Ge3SbO4F3 (P1)

This crystal was modelled from Ge3PO4F3 (P1) by replacing P by Sb.

Structure relaxed by PBEsol in the program VASP. Also run on that structure: G0W0@HSE06 (VASP). Relaxed separately: the machine-learned potential SevenNet-l3i5+D3(BJ).

Computing times, on virtual CPUs of a shared AMD EPYC server
Method | k-points | One run
PBEsol (VASP) | 6×4×4 | not given
r2SCAN (GPAW) | 6×4×4 | 14 min on 8 CPUs
HSE06 (VASP) | 4×3×3 | not given
G0W0@HSE06 (VASP) | 4×2×2 | not given
evGW@r2SCAN (VASP) | 4×2×2 | not given
G0W0+BSE (VASP) | 6×4×4 | not given
SevenNet-l3i5+D3(BJ) | n/a | under 1 s on 1 CPU
One run is the wall time to compute the 11-atom cell from scratch, at fixed geometry with those k-points, plus any analysis of its bands, orbitals and charges, which differs between methods. Semilocal runs correct the energies, forces and stresses of HSE06 (VASP) for a coarse k-mesh, and a single run's time leaves them out. The time of a method with +BSE in its name includes its semilocal bands and screening, but not the run whose gap it borrows.

An atom moved by 0.9 Å as the cell relaxed, so its bonds may not be those that it was built with. The cell's proportions changed by 40% as it relaxed. The G0W0@HSE06 gap is rough, as its basis and k-mesh aren't fully converged. Spin-orbit coupling is left out of the properties listed below, though the crystal holds Sb.

The crystal is triclinic (P1). Its primitive cell in POSCAR format:
Ge3SbO4F3
1.0
3.9866 -0.0898 -0.1922
-1.4483 6.6654 0.2564
-1.787 -2.873 6.9191
O F Sb Ge
4 3 1 3
Direct
0.9733 0.9489 0.5838
0.3092 0.789 0.3855
0.6251 0.0084 0.8804
0.6123 0.3008 0.5945
0.225 0.3683 0.875
0.7422 0.8975 0.1868
0.9516 0.7014 0.9071
0.5302 0.0311 0.6318
0.0676 0.0111 0.0519
0.098 0.5071 0.7077
0.7315 0.6924 0.3273

Property | Method and value
Band gap (eV) | PBEsol gives 2.06, G0W0@HSE06 gives 4.71
Formation energy (eV/atom) | PBEsol gives −1.562, SevenNet-l3i5+D3(BJ) gives −1.582
Volume per atom (Å³) | PBEsol gives 16.62, SevenNet-l3i5+D3(BJ) gives 16.41
Harmonic-mean electron mass (m_e) | PBEsol gives 2.748
Harmonic-mean hole mass (m_e) | PBEsol gives 2.19

In PBEsol the gap is indirect; the valence edge is mainly O p and Ge s; the conduction edge is mainly O p and Sb s. evGW@r2SCAN tends to overestimate gaps. The self-consistent evGW@r2SCAN in the program VASP gives a band gap of 4.96 eV. Excitons were added by the Bethe-Salpeter equation (G0W0+BSE, in VASP), on r2SCAN bands moved rigidly to the gap of G0W0@HSE06. In tests, such excitons' binding energies lay 10 to 90% above those of published calculations. The ions are held still. In a polar crystal their screening weakens the real binding, at times severalfold if it is well under 1 eV. The equation's k-mesh and limited bands can put its refractive index 5% off, or 10% near the absorption edge. Too narrow a borrowed gap puts the excitons too low by as much, and an index too high. In G0W0+BSE, the lowest direct exciton's binding energy is 1.12 eV, the lowest bright exciton's energy is 4.06 eV and the mean refractive index at 589 nm is 1.93. The binding energy counts from the smallest direct gap, and that exciton is bright.